Relaxed structures: Sn5Ge6C

In Sn5Ge6C, every Sn atom was replaced by Si or Pb. Each began in the structure of Sn5Ge6C, and the atoms and the lattice relaxed within its symmetry.

Sn5Ge6C (P3m1), unstable to distortion according to a learned potential, relaxed in PBEsol (GPAW):
{"group": "P3m1", "cell": {"a": 4.161, "c": 20.649}, "sites": [["C", "1a", 0, 0, 0.6339], ["Ge", "1a", 0, 0, 0.1083], ["Ge", "1a", 0, 0, 0.5381], ["Ge", "1a", 0, 0, 0.9897], ["Ge", "1b", "1/3", "2/3", 0.6574], ["Ge", "1b", "1/3", "2/3", 0.7773], ["Ge", "1c", "2/3", "1/3", 0.8138], ["Sn", "1b", "1/3", "2/3", 0.1555], ["Sn", "1b", "1/3", "2/3", 0.291], ["Sn", "1c", "2/3", "1/3", 0.3538], ["Sn", "1c", "2/3", "1/3", 0.489], ["Sn", "1c", "2/3", "1/3", 0.9422]]}

Sn5Ge6C (P3m1), unstable to distortion according to a learned potential, relaxed in MS2 (VASP):
{"group": "P3m1", "cell": {"a": 4.172, "c": 20.644}, "sites": [["C", "1a", 0, 0, 0.6337], ["Ge", "1a", 0, 0, 0.1085], ["Ge", "1a", 0, 0, 0.5376], ["Ge", "1a", 0, 0, 0.9897], ["Ge", "1b", "1/3", "2/3", 0.6572], ["Ge", "1b", "1/3", "2/3", 0.7772], ["Ge", "1c", "2/3", "1/3", 0.814], ["Sn", "1b", "1/3", "2/3", 0.1554], ["Sn", "1b", "1/3", "2/3", 0.2912], ["Sn", "1c", "2/3", "1/3", 0.3537], ["Sn", "1c", "2/3", "1/3", 0.4891], ["Sn", "1c", "2/3", "1/3", 0.9426]]}

Sn5Ge6C (P3m1), unstable to distortion according to a learned potential, relaxed in MS-PBEl (VASP):
{"group": "P3m1", "cell": {"a": 4.198, "c": 20.743}, "sites": [["C", "1a", 0, 0, 0.6343], ["Ge", "1a", 0, 0, 0.1071], ["Ge", "1a", 0, 0, 0.5393], ["Ge", "1a", 0, 0, 0.989], ["Ge", "1b", "1/3", "2/3", 0.6593], ["Ge", "1b", "1/3", "2/3", 0.778], ["Ge", "1c", "2/3", "1/3", 0.814], ["Sn", "1b", "1/3", "2/3", 0.1538], ["Sn", "1b", "1/3", "2/3", 0.2901], ["Sn", "1c", "2/3", "1/3", 0.353], ["Sn", "1c", "2/3", "1/3", 0.4895], ["Sn", "1c", "2/3", "1/3", 0.9426]]}

Si5Ge6C (P3m1), relaxed in r2SCAN (VASP):
{"group": "P3m1", "cell": {"a": 3.829, "c": 18.784}, "sites": [["C", "1a", 0, 0, 0.6181], ["Ge", "1a", 0, 0, 0.1296], ["Ge", "1a", 0, 0, 0.5113], ["Ge", "1a", 0, 0, 0.9991], ["Ge", "1b", "1/3", "2/3", 0.6495], ["Ge", "1b", "1/3", "2/3", 0.7799], ["Ge", "1c", "2/3", "1/3", 0.8276], ["Si", "1b", "1/3", "2/3", 0.1739], ["Si", "1b", "1/3", "2/3", 0.299], ["Si", "1c", "2/3", "1/3", 0.3411], ["Si", "1c", "2/3", "1/3", 0.466], ["Si", "1c", "2/3", "1/3", 0.9549]]}

Si5Ge6C (P3m1), relaxed in PBEsol (GPAW):
{"group": "P3m1", "cell": {"a": 3.831, "c": 18.827}, "sites": [["C", "1a", 0, 0, 0.6185], ["Ge", "1a", 0, 0, 0.1297], ["Ge", "1a", 0, 0, 0.5119], ["Ge", "1a", 0, 0, 0.9993], ["Ge", "1b", "1/3", "2/3", 0.6485], ["Ge", "1b", "1/3", "2/3", 0.7789], ["Ge", "1c", "2/3", "1/3", 0.8274], ["Si", "1b", "1/3", "2/3", 0.1745], ["Si", "1b", "1/3", "2/3", 0.2993], ["Si", "1c", "2/3", "1/3", 0.3414], ["Si", "1c", "2/3", "1/3", 0.466], ["Si", "1c", "2/3", "1/3", 0.9546]]}

Si5Ge6C (P3m1), relaxed in MS2 (VASP):
{"group": "P3m1", "cell": {"a": 3.834, "c": 18.797}, "sites": [["C", "1a", 0, 0, 0.6181], ["Ge", "1a", 0, 0, 0.1301], ["Ge", "1a", 0, 0, 0.511], ["Ge", "1a", 0, 0, 0.9994], ["Ge", "1b", "1/3", "2/3", 0.6487], ["Ge", "1b", "1/3", "2/3", 0.7793], ["Ge", "1c", "2/3", "1/3", 0.8277], ["Si", "1b", "1/3", "2/3", 0.1746], ["Si", "1b", "1/3", "2/3", 0.2994], ["Si", "1c", "2/3", "1/3", 0.341], ["Si", "1c", "2/3", "1/3", 0.4657], ["Si", "1c", "2/3", "1/3", 0.9551]]}

Si5Ge6C (P3m1), relaxed in MS-PBEl (VASP):
{"group": "P3m1", "cell": {"a": 3.839, "c": 18.812}, "sites": [["C", "1a", 0, 0, 0.6181], ["Ge", "1a", 0, 0, 0.129], ["Ge", "1a", 0, 0, 0.5117], ["Ge", "1a", 0, 0, 0.999], ["Ge", "1b", "1/3", "2/3", 0.6497], ["Ge", "1b", "1/3", "2/3", 0.7807], ["Ge", "1c", "2/3", "1/3", 0.8282], ["Si", "1b", "1/3", "2/3", 0.1732], ["Si", "1b", "1/3", "2/3", 0.2985], ["Si", "1c", "2/3", "1/3", 0.3407], ["Si", "1c", "2/3", "1/3", 0.466], ["Si", "1c", "2/3", "1/3", 0.9552]]}

Pb5Ge6C (P3m1), held on the lattice of Sn5Ge6C, relaxed in r2SCAN (VASP):
{"group": "P3m1", "cell": {"a": 4.188, "c": 20.635}, "sites": [["C", "1a", 0, 0, 0.6428], ["Ge", "1a", 0, 0, 0.0995], ["Ge", "1a", 0, 0, 0.5495], ["Ge", "1a", 0, 0, 0.9849], ["Ge", "1b", "1/3", "2/3", 0.6599], ["Ge", "1b", "1/3", "2/3", 0.7765], ["Ge", "1c", "2/3", "1/3", 0.8073], ["Pb", "1b", "1/3", "2/3", 0.1477], ["Pb", "1b", "1/3", "2/3", 0.2865], ["Pb", "1c", "2/3", "1/3", 0.3607], ["Pb", "1c", "2/3", "1/3", 0.4988], ["Pb", "1c", "2/3", "1/3", 0.9359]]}

Pb5Ge6C (P3m1), held on the lattice of Sn5Ge6C, relaxed in PBEsol (GPAW):
{"group": "P3m1", "cell": {"a": 4.161, "c": 20.649}, "sites": [["C", "1a", 0, 0, 0.6445], ["Ge", "1a", 0, 0, 0.0995], ["Ge", "1a", 0, 0, 0.5506], ["Ge", "1a", 0, 0, 0.9846], ["Ge", "1b", "1/3", "2/3", 0.6587], ["Ge", "1b", "1/3", "2/3", 0.7756], ["Ge", "1c", "2/3", "1/3", 0.8064], ["Pb", "1b", "1/3", "2/3", 0.1486], ["Pb", "1b", "1/3", "2/3", 0.2867], ["Pb", "1c", "2/3", "1/3", 0.3614], ["Pb", "1c", "2/3", "1/3", 0.4988], ["Pb", "1c", "2/3", "1/3", 0.9347]]}
